Relaxed structures: InGaO3

In InGaO3, every In atom was replaced by Al or Sc. Each began in the structure of InGaO3, and the atoms and the lattice relaxed within its symmetry.

ScGaO3 (R32), held on the lattice of InGaO3, relaxed in PBEsol (VASP):
{"group": "R32", "cell": {"a": 5.284, "c": 13.918}, "sites": [["Ga", "6c", 0, 0, 0.1051], ["O", "9d", 0, 0.2892, 0], ["O", "9e", 0, 0.6861, 0.5], ["Sc", "6c", 0, 0, 0.3925]]}
